Relaxed structures: InGaP2

In InGaP2, every Ga atom was replaced by B or Au. Each began in the structure of InGaP2, and the atoms and the lattice relaxed within its symmetry.

InAuP2 (P-4m2), held on the lattice of InGaP2, relaxed in PBE (VASP):
{"group": "P-4m2", "cell": {"a": 4.042, "c": 5.763}, "sites": [["Au", "1c", 0.5, 0.5, 0.5], ["In", "1a", 0, 0, 0], ["P", "2g", 0, 0.5, 0.2726]]}
